Trigonal AsGaAlP3 from first principles

This crystal was built from InGaAlP3 (P3m1; itself made from AlP by substitution) by replacing In by As.

Method
The geometry is from PBEsol (VASP, 450 eV cutoff) under symmetry constraints. Values from the machine-learned potential PET-OMat-S follow a separate relaxation.

Computing times, on virtual CPUs of a shared server
Method | k-points | One run
PBEsol (VASP) | 11×11×4 | 2.2 min on 1 CPU
PET-OMat-S | n/a | under 1 s on 1 CPU
One run is the wall time to compute the 6-atom cell from scratch, at fixed geometry with those k-points, plus any analysis of its bands, orbitals and charges, which differs between methods.

A machine-learned potential finds that this structure, once disturbed, distorts and gains at least 83 meV per atom. The density of states is a broadened average over interpolated bands, and can be 20% or more from the value at the Fermi level itself. The formation energy's elemental references include orthorhombic P.

Structure
The crystal is trigonal, P3m1 (No. 156), with a = 3.837 Å, c = 10.202 Å. Its sites are Al 1a (0, 0, 0.0139); P 1c (2/3, 1/3, 0.9409), 1b (1/3, 2/3, 0.5575), 1a (0, 0, 0.2497); Ga 1b (1/3, 2/3, 0.3228); As 1c (2/3, 1/3, 0.6652).

Properties
Property | PBEsol | PET-OMat-S
Formation energy (eV/atom) | −0.104 | −0.155
Volume per atom (Å³) | 21.68 | 22.47
Density of states at E_F (states/eV per atom) | 0.20 | n/a

It has no band gap in PBEsol.

Stability
At 0 K, PET-OMat-S finds it unstable against strain.